MgRuO3 (P6322)

MgRuO3 was modelled from CaRuO3 (P6322) by replacing Ca by Mg.

The DFT code relaxed the cell in PBEsol, with the DFT code's soft PAW datasets, plane waves to 420 eV, Gaussian smearing of 0.1 eV. A copy was also relaxed with the hybrid HSE06, the machine-learned potential MACE-MPA-0 and the hybrid HSEsol.

Computing times, on virtual CPUs of a shared AMD EPYC server
Method | k-points | One run
PBEsol | 6×6×6 | 19 s on 1 CPU
r2SCAN | 6×6×6 | 18 s on 1 CPU
HSE06 | 6×6×6 | 68 s on 4 CPUs
HSEsol | 6×6×6 | 75 s on 2 CPUs
MACE-MPA-0 | n/a | under 1 s on 1 CPU
PBEsol+DMFT (w2dynamics) | 8×10×10 | not given
One run is the wall time to compute the 10-atom cell from scratch, at fixed geometry with those k-points, plus any analysis of its bands, orbitals and charges, which differs between methods. DMFT's k-points and times are for primitive cells, which can have fewer atoms, and one run covers its bands and all the iterations of its loop.

HSE06 tends to make a metal's bands too wide and its moments too large, so a GGA is often nearer to measurement. HSEsol tends to make a metal's bands too wide and its moments too large, so a GGA is often nearer to measurement. HSEsol is HSE06's screened hybrid on PBEsol in place of PBE. The density of states is a broadened average over interpolated bands, and can be 20% or more from the value at the Fermi level itself.

The crystal is hexagonal (P6322). Its primitive cell in POSCAR format:
MgRuO3
1.0
5.0171 0 0
-2.5086 4.3449 0
0 0 4.9887
O Mg Ru
6 2 2
Direct
0.6918 0 0
0.6918 0.6918 0.5
0 0.6918 0
0.3082 0 0.5
0.3082 0.3082 0
0 0.3082 0.5
0.3333 0.6667 0.25
0.6667 0.3333 0.75
0 0 0.25
0 0 0.75

Property | PBEsol | HSE06 | MACE-MPA-0 | HSEsol
Formation energy (eV/atom) | −1.610 | −1.502 | −1.689 | n/a
Volume per atom (Å³) | 10.87 | 10.85 | 11.37 | 10.60
Bulk modulus (GPa) | 133 | n/a | 127 | n/a
Density of states within 0.4 eV of E_F (states/eV per atom) | 0.57 | 0.42 | n/a | 0.41
Shear modulus (GPa) | 67 | n/a | 52 | n/a
Debye temperature from elasticity (K) | 531 | n/a | 473 | n/a

It has no band gap in PBEsol, and the states at the Fermi level are mainly Ru d and O p. It has none in HSE06 or HSEsol either. Dynamical mean-field theory (PBEsol+DMFT in w2dynamics; U = 4.8 eV and J = 0.62 eV on Ru d; a static U of 8 eV on O p) describes the paramagnet at 600 K. Such results depend on U and J, and some true Mott insulators stay metals. The paramagnet is a metal whose quasiparticles are damped, so its mass enhancement is rough. It has a mass enhancement of 2.0 and unscreened d moments of up to 0.8 μB.

At 0 K, PBEsol finds no imaginary vibration at the zone centre, though r2SCAN in a DFT program finds it unstable, with imaginary vibration at the zone centre (down to 118i cm⁻¹).